MnN2S2 (P-3m1)

MnN2S2 was built from MnN2O2 (C2/m) by replacing O by S.

Method
Structure relaxed by r2SCAN+rVV10 in the program VASP. Also run on that structure: G0W0@r2SCAN (VASP). Relaxed separately: rev-vdW-DF2 (VASP).

Computing times, on virtual CPUs of a shared Intel Xeon server
Method | k-points | One run
r2SCAN+rVV10 (VASP) | 12×12×4 | not given
rev-vdW-DF2 (VASP) | 12×12×4 | not given
rSCAN (VASP) | 12×12×4 | not given
TASK (VASP) | 12×12×4 | not given
CAM-B3LYP (VASP) | 7×7×2 | not given
HSE06 (VASP) | 12×12×4 | not given
G0W0@r2SCAN (VASP) | 8×8×2 | not given
evGW@r2SCAN (VASP) | 5×5×2 | not given
RPA@r2SCAN (VASP) | n/a | not given
PBEsol+DMFT (w2dynamics) | 16×16×6 | 11 min on 8 CPUs
One run is the wall time to compute the 5-atom cell from scratch, at fixed geometry with those k-points, plus any analysis of its bands, orbitals and charges, which differs between methods. HSE06 (VASP) takes its exact exchange from every second k-point along each axis. The RPA's time for a cell covers about twenty starts of its program, on the primitive cell and several k-meshes, which count as one run. DMFT's k-points and times are for primitive cells, which can have fewer atoms, and one run covers its bands and all the iterations of its loop.

A machine-learned potential finds that this structure, once disturbed, distorts and gains at least 12 meV per atom. The G0W0@r2SCAN gap is rough, as its basis and k-mesh aren't fully converged. The formation energy's elemental references include antiferromagnetic fcc Mn and the S8 molecule. The spins were started parallel, and another order may lie lower.

Structure
Trigonal, P-3m1 (No. 164), with a = 3.357 Å, c = 9.593 Å
N 2c (0, 0, 0.442)
S 2d (1/3, 2/3, 0.136)
Mn 1a (0, 0, 0)

Mn has 6 S at 2.34 Å.

Stability
The RPA's numerical error is about 5 meV per atom in a crystal with a clear gap and 15 in one without (40 in a magnetic metal), or at times three times that, so it doesn't resolve smaller differences. Its formation energies count from magnetic elements whose own energies can be 0.1 to 0.2 eV per atom off. In RPA@r2SCAN (VASP), at the r2SCAN+rVV10 geometry, this crystal's formation energy from the elements is −0.479 eV/atom.

Properties
Property | r2SCAN+rVV10 | G0W0@r2SCAN | rev-vdW-DF2
Band gap (eV) | 0.55 | 1.44 | 0.00
Formation energy (eV/atom) | −0.517 | n/a | −0.405
Spin moment per atom (μB) | 0.60 | n/a | 0.57
Volume per atom (Å³) | 18.72 | n/a | 18.36
Harmonic-mean hole mass (m_e) | 0.89 | n/a | n/a

In r2SCAN+rVV10 the valence edge is mainly S p; the conduction edge is mainly Mn d and S p. evGW@r2SCAN tends to overestimate gaps. The self-consistent evGW@r2SCAN in the program VASP gives a band gap of 1.66 eV. CAM-B3LYP typically makes a semiconductor's gap 2.5 eV too wide. The hybrid CAM-B3LYP in the program VASP disagrees on the band gap, giving 3.09 eV. TASK in the program GPAW has no result, as it didn't converge within the allowed steps. Dynamical mean-field theory (PBEsol+DMFT in w2dynamics; U = 6.8 eV and J = 0.76 eV on Mn d; a static U of 6 eV on N p and 3 eV on S p) describes the paramagnet at 600 K. Such results depend on U and J, and a gap is typically 0.6 eV off. The paramagnet is an insulator, whose states are 7% Mn d just below the gap and 61% just above. It has a gap of about 0.7 eV and unscreened d moments of up to 3.2 μB.